Na2Be2PAs (P-6m2)

The starting structure is a calculated one from the Open Quantum Materials Database.

VASP relaxed the cell in r2SCAN, with PBE PAW potentials (Be, Na_pv, P, As), a 520 eV cutoff, Gaussian smearing of 0.02 eV. That geometry also served for the hybrid HSE06 (VASP).

Computing times, on virtual CPUs of a shared Intel Xeon server
Method | k-points | One run
r2SCAN (VASP) | 8×8×3 | not given
rSCAN (GPAW) | 8×8×3 | 64 s on 2 CPUs
mTASK (VASP) | 8×8×3 | not given
SOGGA11-X (VASP) | 5×5×2 | not given
HSE06 (VASP) | 5×5×2 | not given
RPA@r2SCAN (VASP) | n/a | not given
One run is the wall time to compute the 6-atom cell from scratch, at fixed geometry with those k-points, plus any analysis of its bands, orbitals and charges, which differs between methods. The RPA's time for a cell covers about twenty starts of its program, on the primitive cell and several k-meshes, which count as one run.

The formation energy's elemental references include orthorhombic P. For the thermal conductivity, force constants were fitted to randomly displaced supercells, with k-meshes of their own, for the phonons' Boltzmann equation with three-phonon, four-phonon and isotope scattering. The crystal is perfect, ordered and at its 0 K volume, and conduction and scattering by electrons are left out. With r2SCAN or PBEsol, half of about 90 measured crystals came within a fifth and nine in ten within a factor of 2, not counting the softest and most anharmonic, for which no value is given. Where no program gave Born charges under r2SCAN, PBEsol's were used, which in eleven tests changed a value by up to 4%. A random alloy can conduct several times less than an ordered one, and tens of times less if its masses differ widely. A learned potential lacks long-range dipole forces, and is typically 10 to 25% from DFT.

The crystal is hexagonal (P-6m2). Its primitive cell in extended XYZ format, in Å:
6
Lattice="3.7467 0 0 -1.8733 3.2447 0 0 0 8.794" pbc="T T T"
Be 0 2.163 0
Be 1.873 1.082 4.397
Na 0 0 2.165
Na 0 0 6.629
P 1.873 1.082 0
As 0 2.163 4.397

Method | Band gap (eV) | Formation energy (eV/atom) | Volume per atom (Å³) | Mean lattice thermal conductivity at 300 K (W/(m K))
r2SCAN | 1.55 | −0.560 | 17.82 | 10.01
HSE06 | 1.92 | n/a | n/a | n/a

In r2SCAN the gap is indirect; the valence edge is mainly As p; the conduction edge is mainly Be p and Na s. SOGGA11-X typically makes a semiconductor's gap 1.6 eV too wide. The hybrid SOGGA11-X in the program VASP disagrees on the band gap, giving 3.61 eV. mTASK in the program VASP disagrees on the band gap, giving 2.47 eV.

At 0 K, PBEsol in the program VASP finds no imaginary vibration at the zone centre. The RPA's numerical error is about 5 meV per atom in a crystal with a clear gap and 15 in one without, or at times three times that, so it doesn't resolve smaller differences. In RPA@r2SCAN (VASP), at the r2SCAN geometry, this crystal's formation energy from the elements is −0.578 eV/atom.